Relaxed structures: MgCd2S3

Biaxial strain was applied to MgCd2S3 in the (0001) plane. Positive strain is tensile. Indices refer to the conventional cell of the ordered crystal (P-3m1). On the cubic axes of the simpler crystal in which Mg and Cd aren't told apart, (0001) is of the type {111}. The atoms and the rest of the lattice relaxed, so that the only stress is the imposed one.

MgCd2S3 (P-3m1), relaxed in AM05 (VASP):
{"group": "P-3m1", "cell": {"a": 3.78, "c": 9.256}, "sites": [["Cd", "2d", "1/3", "2/3", 0.3292], ["Mg", "1a", 0, 0, 0], ["S", "1b", 0, 0, 0.5], ["S", "2d", "1/3", "2/3", 0.843]]}

MgCd2S3 (P-3m1), relaxed in LDA (SIESTA):
{"group": "P-3m1", "cell": {"a": 3.746, "c": 9.129}, "sites": [["Cd", "2d", "1/3", "2/3", 0.3294], ["Mg", "1a", 0, 0, 0], ["S", "1b", 0, 0, 0.5], ["S", "2d", "1/3", "2/3", 0.8411]]}

MgCd2S3 (P-3m1), +1.5% biaxial strain in the (0001) plane, relaxed in r2SCAN (our DFT code):
{"group": "P-3m1", "cell": {"a": 3.857, "c": 9.218}, "sites": [["Cd", "2d", "1/3", "2/3", 0.3294], ["Mg", "1a", 0, 0, 0], ["S", "1b", 0, 0, 0.5], ["S", "2d", "1/3", "2/3", 0.8432]]}

MgCd2S3 (P-3m1), +1.5% biaxial strain in the (0001) plane, relaxed in PBEsol (our DFT code):
{"group": "P-3m1", "cell": {"a": 3.828, "c": 9.117}, "sites": [["Cd", "2d", "1/3", "2/3", 0.3296], ["Mg", "1a", 0, 0, 0], ["S", "1b", 0, 0, 0.5], ["S", "2d", "1/3", "2/3", 0.842]]}

MgCd2S3 (P-3m1), +1.5% biaxial strain in the (0001) plane, relaxed in LDA (SIESTA):
{"group": "P-3m1", "cell": {"a": 3.802, "c": 9.001}, "sites": [["Cd", "2d", "1/3", "2/3", 0.3296], ["Mg", "1a", 0, 0, 0], ["S", "1b", 0, 0, 0.5], ["S", "2d", "1/3", "2/3", 0.8406]]}

MgCd2S3 (P-3m1), +3% biaxial strain in the (0001) plane, relaxed in r2SCAN (our DFT code):
{"group": "P-3m1", "cell": {"a": 3.914, "c": 9.115}, "sites": [["Cd", "2d", "1/3", "2/3", 0.3296], ["Mg", "1a", 0, 0, 0], ["S", "1b", 0, 0, 0.5], ["S", "2d", "1/3", "2/3", 0.8428]]}

MgCd2S3 (P-3m1), +3% biaxial strain in the (0001) plane, relaxed in PBEsol (our DFT code):
{"group": "P-3m1", "cell": {"a": 3.885, "c": 9.005}, "sites": [["Cd", "2d", "1/3", "2/3", 0.3298], ["Mg", "1a", 0, 0, 0], ["S", "1b", 0, 0, 0.5], ["S", "2d", "1/3", "2/3", 0.8416]]}

MgCd2S3 (P-3m1), +3% biaxial strain in the (0001) plane, relaxed in LDA (SIESTA):
{"group": "P-3m1", "cell": {"a": 3.858, "c": 8.874}, "sites": [["Cd", "2d", "1/3", "2/3", 0.3297], ["Mg", "1a", 0, 0, 0], ["S", "1b", 0, 0, 0.5], ["S", "2d", "1/3", "2/3", 0.8401]]}

MgCd2S3 (P-3m1), +4.5% biaxial strain in the (0001) plane, relaxed in r2SCAN (our DFT code):
{"group": "P-3m1", "cell": {"a": 3.971, "c": 9.013}, "sites": [["Cd", "2d", "1/3", "2/3", 0.3298], ["Mg", "1a", 0, 0, 0], ["S", "1b", 0, 0, 0.5], ["S", "2d", "1/3", "2/3", 0.8424]]}

MgCd2S3 (P-3m1), +4.5% biaxial strain in the (0001) plane, relaxed in PBEsol (our DFT code):
{"group": "P-3m1", "cell": {"a": 3.941, "c": 8.894}, "sites": [["Cd", "2d", "1/3", "2/3", 0.33], ["Mg", "1a", 0, 0, 0], ["S", "1b", 0, 0, 0.5], ["S", "2d", "1/3", "2/3", 0.8413]]}

MgCd2S3 (P-3m1), +4.5% biaxial strain in the (0001) plane, relaxed in AM05 (VASP):
{"group": "P-3m1", "cell": {"a": 3.95, "c": 8.924}, "sites": [["Cd", "2d", "1/3", "2/3", 0.3297], ["Mg", "1a", 0, 0, 0], ["S", "1b", 0, 0, 0.5], ["S", "2d", "1/3", "2/3", 0.842]]}

MgCd2S3 (P-3m1), +4.5% biaxial strain in the (0001) plane, relaxed in r2SCAN+D3(BJ) (our DFT code):
{"group": "P-3m1", "cell": {"a": 3.947, "c": 8.95}, "sites": [["Cd", "2d", "1/3", "2/3", 0.3296], ["Mg", "1a", 0, 0, 0], ["S", "1b", 0, 0, 0.5], ["S", "2d", "1/3", "2/3", 0.8427]]}

MgCd2S3 (P-3m1), +4.5% biaxial strain in the (0001) plane, relaxed in LDA (SIESTA):
{"group": "P-3m1", "cell": {"a": 3.915, "c": 8.747}, "sites": [["Cd", "2d", "1/3", "2/3", 0.3299], ["Mg", "1a", 0, 0, 0], ["S", "1b", 0, 0, 0.5], ["S", "2d", "1/3", "2/3", 0.8397]]}

MgCd2S3 (P-3m1), +4.5% biaxial strain in the (0001) plane, other dimensions held, relaxed in r2SCAN (our DFT code):
{"group": "P-3m1", "cell": {"a": 3.971, "c": 9.323}, "sites": [["Cd", "2d", "1/3", "2/3", 0.33], ["Mg", "1a", 0, 0, 0], ["S", "1b", 0, 0, 0.5], ["S", "2d", "1/3", "2/3", 0.842]]}

MgCd2S3 (P-3m1), +4.5% biaxial strain in the (0001) plane, other dimensions held, relaxed in PBEsol (our DFT code):
{"group": "P-3m1", "cell": {"a": 3.941, "c": 9.231}, "sites": [["Cd", "2d", "1/3", "2/3", 0.3303], ["Mg", "1a", 0, 0, 0], ["S", "1b", 0, 0, 0.5], ["S", "2d", "1/3", "2/3", 0.8407]]}

MgCd2S3 (P-3m1), +4.5% biaxial strain in the (0001) plane, other dimensions held, relaxed in LDA (SIESTA):
{"group": "P-3m1", "cell": {"a": 3.915, "c": 9.129}, "sites": [["Cd", "2d", "1/3", "2/3", 0.3306], ["Mg", "1a", 0, 0, 0], ["S", "1b", 0, 0, 0.5], ["S", "2d", "1/3", "2/3", 0.8385]]}
